Tetragonal Y3Ru2Pt from first principles

This crystal was modelled from Y3Ru2Ni (P4/mmm) by replacing Ni by Pt.

We optimised the atoms and lattice with plane-wave r2SCAN in our DFT code, keeping the symmetry. For comparison we relaxed it with PBEsol (our DFT code).

Computing times, on virtual CPUs of a shared AMD EPYC server
Method | k-points | One run
r2SCAN (our DFT code) | 10×10×4 | 45 s on 1 CPU
PBEsol (our DFT code) | 10×10×4 | 27 s on 1 CPU
rMGGAC (VASP) | 10×10×4 | not given
r2SCAN+rVV10 (our DFT code) | 10×10×4 | 32 s on 1 CPU
HSE06 (our DFT code) | 8×8×3 | 56 s on 2 CPUs
PBEsol+DMFT (w2dynamics) | 12×12×4 | not given
One run is the wall time to compute the 6-atom cell from scratch, at fixed geometry with those k-points, plus any analysis of its bands, orbitals and charges, which differs between methods. DMFT's k-points and times are for primitive cells, which can have fewer atoms, and one run covers its bands and all the iterations of its loop.

The plasma energy is the unscreened one, from the bands' slopes on the Fermi surface, which was sampled on a fine grid of its own, and not on the k-mesh. It is not the plasmon's energy, which is shifted by transitions between bands. Among metals that have been measured, Drude fits to optical data mostly come within 10% of such values for simple and noble metals. They are up to about 40% lower for transition metals and their compounds, and lower still for strongly correlated ones. The mean over directions is a root mean square. Spin-orbit coupling can matter with Pt: in tests on metals with 5d elements, it lowered the plasma energy by 5% typically and 17% at most. The resistivity is only the part that phonons cause in a perfect, ordered crystal, by the Boltzmann equation with harmonic phonons and no thermal expansion. In tests, half of 74 compounds measured 1.1 to 2 times r2SCAN's value, or 1.2 to 2.1 times PBEsol's, in part from their defects. A quarter measured more, carbides often several times as much, and a few about a third less than was computed. Spin-orbit coupling is left out, and can matter with Pt: in tests with Ta, W, Re, Ir and Pt, leaving it out put the resistivity 4 to 36% low. The mean over directions is the inverse of the mean conductivity, and is near a polycrystal's value.

data_Y3Ru2Pt
_symmetry_space_group_name_H-M 'P4/mmm'
_symmetry_Int_Tables_number 123
_cell_length_a 3.446
_cell_length_b 3.446
_cell_length_c 10.101
_cell_angle_alpha 90
_cell_angle_beta 90
_cell_angle_gamma 90
loop_
_atom_site_label
_atom_site_fract_x
_atom_site_fract_y
_atom_site_fract_z
Pt1 0.5 0.5 0.5
Y1 0 0 0
Y2 0 0 0.3284
Ru1 0.5 0.5 0.1692

At 0 K, r2SCAN finds no imaginary vibration in a supercell of 192 atoms.

Property | Method and value
Formation energy (eV/atom) | r2SCAN gives −0.693, PBEsol gives −0.590
Volume per atom (Å³) | r2SCAN gives 20.00, PBEsol gives 19.39
Resistivity from phonons at 300 K (mean over directions), in μΩ cm | r2SCAN gives 7.08, PBEsol gives 7.12
Drude plasma energy (mean over directions), in eV | r2SCAN gives 4.65, PBEsol gives 4.58

It has no band gap in r2SCAN. It has none in HSE06 either. Dynamical mean-field theory (PBEsol+DMFT in w2dynamics; U = 4.7 eV and J = 0.62 eV on Ru d) describes the paramagnet at 600 K. Such results depend on U and J. The paramagnet is a Fermi liquid. It has a mass enhancement of 1.1 and no large unscreened d moment.